Trigonal Mn9Cu3C2N from first principles

Mn9Cu3C2N was modelled from Mn3CuN (Pm-3m) by replacing 66.7% of the N by C in an ordered pattern.

Quantum ESPRESSO relaxed the cell in PBEsol, with GBRV 1.5 ultrasoft PBEsol pseudopotentials, cutoffs of 45 Ry for the orbitals and 360 Ry for the density, and Gaussian smearing of 0.1 eV. A copy was also relaxed with the machine-learned potential PET-OMat-S.

Computing times, on virtual CPUs of a shared server
Method | k-points | One run
PBEsol (Quantum ESPRESSO) | 7×7×5 | 4.4 min on 16 CPUs
PET-OMat-S | n/a | under 1 s on 1 CPU
One run is the wall time to compute the 15-atom cell from scratch, at fixed geometry with those k-points, plus any analysis of its bands, orbitals and charges, which differs between methods.

The formation energy's elemental references include diamond-cubic C and antiferromagnetic fcc Mn. The spins were started parallel, and another order may lie lower.

The crystal is trigonal (P-3m1). Its primitive cell in extended XYZ format, in Å:
15
Lattice="3.7652 0 3.7652 0 3.7652 3.7652 -3.7633 -3.7633 3.7633" pbc="T T T"
C -1.876 -1.876 5.641
C 1.878 1.878 5.653
N -1.882 -1.882 1.882
Mn 0 1.883 1.883
Mn -0.007 1.879 5.651
Mn 0.009 -1.877 5.643
Mn -1.877 -1.877 3.756
Mn 1.883 1.883 3.765
Mn 1.879 1.879 7.538
Mn 1.883 0 1.883
Mn 1.879 -0.007 5.651
Mn -1.877 0.009 5.643
Cu 0 0 0
Cu 0.004 0.004 3.761
Cu -0.002 -0.002 7.533

Property | Method and value
Formation energy (eV/atom) | PBEsol gives −0.009, PET-OMat-S gives −0.043
Spin moment per atom (μB) | PBEsol gives 1.30
Volume per atom (Å³) | PBEsol gives 10.67, PET-OMat-S gives 11.31
Bulk modulus (GPa) | PET-OMat-S gives 76

It has no band gap in PBEsol, and the states at the Fermi level are mainly Mn d.

At 0 K, PET-OMat-S finds no imaginary vibration in a supercell of 60 atoms. Its PBEsol energy of mixing from Mn3CuN and Mn3CuC in the Pm-3m structure is −5 meV/atom.